Relaxed structures: HgO

A uniaxial stress strained HgO along [0001]. Positive strain is tensile. The atoms and the rest of the lattice relaxed, so that the only stress is the imposed one.

HgO (P3221), relaxed in r2SCAN+D4 (our DFT code):
{"group": "P3_221", "cell": {"a": 3.598, "c": 8.777}, "sites": [["Hg", "3a", 0, 0.236, "1/3"], ["O", "3b", 0, 0.5461, "5/6"]]}

HgO (P3221), +0.8% uniaxial strain along [0001], relaxed in HSE06+D3 (VASP) (doubtful: two programs disagree under rVV10):
{"group": "P3_221", "cell": {"a": 3.667, "c": 8.924}, "sites": [["Hg", "3a", 0, 0.2228, "1/3"], ["O", "3b", 0, 0.5648, "5/6"]]}

HgO (P3221), +0.8% uniaxial strain along [0001], relaxed in rVV10 (our DFT code) (doubtful: two programs disagree under rVV10):
{"group": "P3_221", "cell": {"a": 3.64, "c": 8.942}, "sites": [["Hg", "3a", 0, 0.2435, "1/3"], ["O", "3b", 0, 0.5385, "5/6"]]}

HgO (P3221), +0.8% uniaxial strain along [0001], relaxed in r2SCAN+D3(BJ) (our DFT code) (doubtful: two programs disagree under rVV10):
{"group": "P3_221", "cell": {"a": 3.578, "c": 8.831}, "sites": [["Hg", "3a", 0, 0.2352, "1/3"], ["O", "3b", 0, 0.5461, "5/6"]]}

HgO (P3221), +0.8% uniaxial strain along [0001], relaxed in r2SCAN+D4 (our DFT code):
{"group": "P3_221", "cell": {"a": 3.588, "c": 8.846}, "sites": [["Hg", "3a", 0, 0.2331, "1/3"], ["O", "3b", 0, 0.5489, "5/6"]]}

HgO (P3221), +0.8% uniaxial strain along [0001], relaxed in LDA (CP2K):
{"group": "P3_221", "cell": {"a": 3.511, "c": 8.662}, "sites": [["Hg", "3a", 0, 0.2559, "1/3"], ["O", "3b", 0, 0.5224, "5/6"]]}

HgO (P3221), +1.6% uniaxial strain along [0001], relaxed in HSE06+D3 (VASP) (doubtful: two programs disagree under rVV10):
{"group": "P3_221", "cell": {"a": 3.66, "c": 8.994}, "sites": [["Hg", "3a", 0, 0.2194, "1/3"], ["O", "3b", 0, 0.5683, "5/6"]]}

HgO (P3221), +1.6% uniaxial strain along [0001], relaxed in rVV10 (our DFT code) (doubtful: two programs disagree under rVV10):
{"group": "P3_221", "cell": {"a": 3.629, "c": 9.013}, "sites": [["Hg", "3a", 0, 0.2404, "1/3"], ["O", "3b", 0, 0.5414, "5/6"]]}

HgO (P3221), +1.6% uniaxial strain along [0001], relaxed in r2SCAN+D3(BJ) (our DFT code) (doubtful: two programs disagree under rVV10):
{"group": "P3_221", "cell": {"a": 3.568, "c": 8.901}, "sites": [["Hg", "3a", 0, 0.2321, "1/3"], ["O", "3b", 0, 0.5491, "5/6"]]}

HgO (P3221), +1.6% uniaxial strain along [0001], relaxed in r2SCAN+D4 (our DFT code):
{"group": "P3_221", "cell": {"a": 3.578, "c": 8.917}, "sites": [["Hg", "3a", 0, 0.2301, "1/3"], ["O", "3b", 0, 0.5519, "5/6"]]}

HgO (P3221), +1.6% uniaxial strain along [0001], relaxed in LDA (CP2K):
{"group": "P3_221", "cell": {"a": 3.501, "c": 8.731}, "sites": [["Hg", "3a", 0, 0.2528, "1/3"], ["O", "3b", 0, 0.5254, "5/6"]]}

HgO (P3221), +2.4% uniaxial strain along [0001], relaxed in HSE06+D3 (VASP) (doubtful: two programs disagree under rVV10):
{"group": "P3_221", "cell": {"a": 3.653, "c": 9.065}, "sites": [["Hg", "3a", 0, 0.2159, "1/3"], ["O", "3b", 0, 0.5719, "5/6"]]}

HgO (P3221), +2.4% uniaxial strain along [0001], relaxed in rVV10 (our DFT code) (doubtful: two programs disagree under rVV10):
{"group": "P3_221", "cell": {"a": 3.62, "c": 9.084}, "sites": [["Hg", "3a", 0, 0.2372, "1/3"], ["O", "3b", 0, 0.5444, "5/6"]]}

HgO (P3221), +2.4% uniaxial strain along [0001], relaxed in r2SCAN+D3(BJ) (our DFT code) (doubtful: two programs disagree under rVV10):
{"group": "P3_221", "cell": {"a": 3.558, "c": 8.971}, "sites": [["Hg", "3a", 0, 0.229, "1/3"], ["O", "3b", 0, 0.5522, "5/6"]]}

HgO (P3221), +2.4% uniaxial strain along [0001], relaxed in LDA (VASP):
{"group": "P3_221", "cell": {"a": 3.485, "c": 8.791}, "sites": [["Hg", "3a", 0, 0.2547, "1/3"], ["O", "3b", 0, 0.5228, "5/6"]]}

HgO (P3221), +2.4% uniaxial strain along [0001], relaxed in r2SCAN+D4 (our DFT code):
{"group": "P3_221", "cell": {"a": 3.568, "c": 8.987}, "sites": [["Hg", "3a", 0, 0.2268, "1/3"], ["O", "3b", 0, 0.5551, "5/6"]]}

HgO (P3221), +2.4% uniaxial strain along [0001], other dimensions held, relaxed in HSE06+D3 (VASP) (doubtful: two programs disagree under rVV10):
{"group": "P3_221", "cell": {"a": 3.674, "c": 9.065}, "sites": [["Hg", "3a", 0, 0.2139, "1/3"], ["O", "3b", 0, 0.575, "5/6"]]}

HgO (P3221), +2.4% uniaxial strain along [0001], other dimensions held, relaxed in rVV10 (our DFT code) (doubtful: two programs disagree under rVV10):
{"group": "P3_221", "cell": {"a": 3.651, "c": 9.084}, "sites": [["Hg", "3a", 0, 0.2338, "1/3"], ["O", "3b", 0, 0.5494, "5/6"]]}

HgO (P3221), +2.4% uniaxial strain along [0001], other dimensions held, relaxed in r2SCAN+D3(BJ) (our DFT code) (doubtful: two programs disagree under rVV10):
{"group": "P3_221", "cell": {"a": 3.588, "c": 8.971}, "sites": [["Hg", "3a", 0, 0.2259, "1/3"], ["O", "3b", 0, 0.557, "5/6"]]}

HgO (P3221), +2.4% uniaxial strain along [0001], other dimensions held, relaxed in r2SCAN+D4 (our DFT code):
{"group": "P3_221", "cell": {"a": 3.598, "c": 8.987}, "sites": [["Hg", "3a", 0, 0.2237, "1/3"], ["O", "3b", 0, 0.5598, "5/6"]]}

HgO (P3221), +2.4% uniaxial strain along [0001], other dimensions held, relaxed in LDA (CP2K):
{"group": "P3_221", "cell": {"a": 3.522, "c": 8.8}, "sites": [["Hg", "3a", 0, 0.2457, "1/3"], ["O", "3b", 0, 0.5339, "5/6"]]}
